Hexagonal V3MnCP2 from first principles

The starting structure is that of V4CP2 (P-62m), with the V on one of its sites replaced by Mn.

Method
VASP relaxed the atoms and the lattice in PBE, with PBE PAW potentials (C, P, V_pv, Mn_pv), a 520 eV cutoff, Gaussian smearing of 0.1 eV and 3×3×9 k-points along the computed cell's own vectors. The spins are collinear and spin–orbit coupling is left out, so no moment has an orbital part. An atom's moment is the part within a sphere round it, so the atoms' moments needn't add up to the cell's. In a test, such moments on V to Ni lay typically 0.2 to 0.4 μB from measured ordered moments. In a test, a search of spin orders like the one below ended with antiparallel spins for three in four known antiferromagnets, and with parallel ones for seven in eight ferromagnets.

Computing times, on virtual CPUs of a shared Intel Xeon server
Method | k-points | Work | Runs | Total CPU time
PBE (VASP) | 3×3×9 | 1 cell of 21 atoms, relaxed | 3 | 85 min
A total includes any relaxation, mostly from another method's geometry, and further runs for band edges, spin states, other properties or references, whose cells and meshes can differ.

The PBE formation energy is against the pure elements, each relaxed by the same method, and has no fitted corrections. In a test on known compounds, such values lay typically 0.05 eV per atom from measured enthalpies, and over 0.18 in one case of ten. It doesn't show whether the crystal is stable against other compounds.

Structure
The crystal is hexagonal (P-62m). Its 21-atom cell in JSON:
{"lattice_angstrom": [[9.4393, 0.0, 0.0], [-4.7197, 8.1747, 0.0], [0.0, 0.0, 3.1685]], "species": ["C", "C", "C", "P", "P", "P", "P", "P", "P", "V", "V", "V", "V", "V", "V", "V", "V", "V", "Mn", "Mn", "Mn"], "fractional": [[0.0, 0.6609, 0.0], [0.3391, 0.3391, 0.0], [0.6609, 0.0, 0.0], [0.0, 0.0, 0.0], [0.6667, 0.3333, 0.5], [0.3333, 0.6667, 0.5], [0.0, 0.2862, 0.5], [0.7138, 0.7138, 0.5], [0.2862, 0.0, 0.5], [0.8103, 0.0, 0.5], [0.1897, 0.1897, 0.5], [0.0, 0.8103, 0.5], [0.4542, 0.2089, 0.0], [0.7911, 0.2452, 0.0], [0.7548, 0.5458, 0.0], [0.5458, 0.7548, 0.0], [0.2452, 0.7911, 0.0], [0.2089, 0.4542, 0.0], [0.0, 0.5346, 0.5], [0.4654, 0.4654, 0.5], [0.5346, 0.0, 0.5]]}

Spin moments in μB, in the same order of atoms:
PBE: −0.04 −0.04 −0.04 −0.01 0.00 0.00 0.00 0.00 0.00 −0.05 −0.05 −0.05 −0.04 −0.04 −0.04 −0.04 −0.04 −0.04 1.75 1.75 1.75

Results
Net spin moment of the 21-atom cell: PBE gives 4.66 μB
Formation energy: PBE gives −0.669 eV/atom
Volume: PBE gives 11.64 Å³ per atom

In PBE the state given has parallel spins, and no gap or one of under 0.1 eV. Its spins started with sizes of 2.5 μB on V and 4 μB on Mn. The crystal was first relaxed from a start with parallel spins, and one other pattern of signs was then tried at that geometry. The first state is the one given. The other had antiparallel spins that don't cancel, with a net moment of 1.42 μB for this cell, and lay 2 meV per atom of Mn above it. So small a difference leaves the true order open. The relaxation kept the symmetry of the atoms and their starting spins. Any distortions of under 0.02 Å were then averaged out.